Relaxed structures: La2SiBr2

In La2SiBr2, a fraction x of the Si atoms was replaced by Ge. Every composition used one cell of 10 atoms with 2 of these sites, and the atoms and the lattice relaxed.

La2SiBr2 (C2/m), relaxed in rev-vdW-DF2 (VASP):
{"group": "C2/m", "cell": {"a": 7.565, "b": 4.38, "c": 10.266, "beta": 104.12}, "sites": [["Br", "4i", 0.2169, 0, 0.6504], ["La", "4i", 0.1095, 0.5, 0.8288], ["Si", "2a", 0, 0, 0]]}

La2SiBr2 (C2/m), relaxed in r2SCAN+D3(BJ) (VASP):
{"group": "C2/m", "cell": {"a": 7.599, "b": 4.394, "c": 10.298, "beta": 104.24}, "sites": [["Br", "4i", 0.2169, 0, 0.6519], ["La", "4i", 0.1094, 0.5, 0.8294], ["Si", "2a", 0, 0, 0]]}

La2SiBr2 (C2/m), relaxed in PBEsol+D3 (SIESTA):
{"group": "C2/m", "cell": {"a": 7.469, "b": 4.333, "c": 9.916, "beta": 104.36}, "sites": [["Br", "4i", 0.2139, 0, 0.6412], ["La", "4i", 0.1078, 0.5, 0.8235], ["Si", "2a", 0, 0, 0]]}

La4SiGeBr4 (P2/m), relaxed in r2SCAN+D3(BJ) (VASP):
{"group": "P2/m", "cell": {"a": 7.611, "b": 4.401, "c": 10.287, "beta": 104.26}, "sites": [["Br", "2m", 0.2171, 0, 0.6516], ["Br", "2n", 0.283, 0.5, 0.348], ["Ge", "1a", 0, 0, 0], ["La", "2m", 0.3909, 0, 0.1707], ["La", "2n", 0.1099, 0.5, 0.8291], ["Si", "1e", 0.5, 0.5, 0]]}

La4SiGeBr4 (P2/m), relaxed in PBEsol+D3 (SIESTA):
{"group": "P2/m", "cell": {"a": 7.492, "b": 4.343, "c": 9.895, "beta": 104.49}, "sites": [["Br", "2m", 0.2137, 0, 0.641], ["Br", "2n", 0.2862, 0.5, 0.3584], ["Ge", "1a", 0, 0, 0], ["La", "2m", 0.3931, 0, 0.1767], ["La", "2n", 0.1083, 0.5, 0.8231], ["Si", "1e", 0.5, 0.5, 0]]}

La2GeBr2 (C2/m), relaxed in rev-vdW-DF2 (VASP):
{"group": "C2/m", "cell": {"a": 7.6, "b": 4.397, "c": 10.245, "beta": 104.24}, "sites": [["Br", "4i", 0.2169, 0, 0.6504], ["Ge", "2a", 0, 0, 0], ["La", "4i", 0.1094, 0.5, 0.8282]]}

La2GeBr2 (C2/m), relaxed in r2SCAN+D3(BJ) (VASP):
{"group": "C2/m", "cell": {"a": 7.623, "b": 4.406, "c": 10.271, "beta": 104.3}, "sites": [["Br", "4i", 0.2171, 0, 0.6516], ["Ge", "2a", 0, 0, 0], ["La", "4i", 0.1095, 0.5, 0.8289]]}
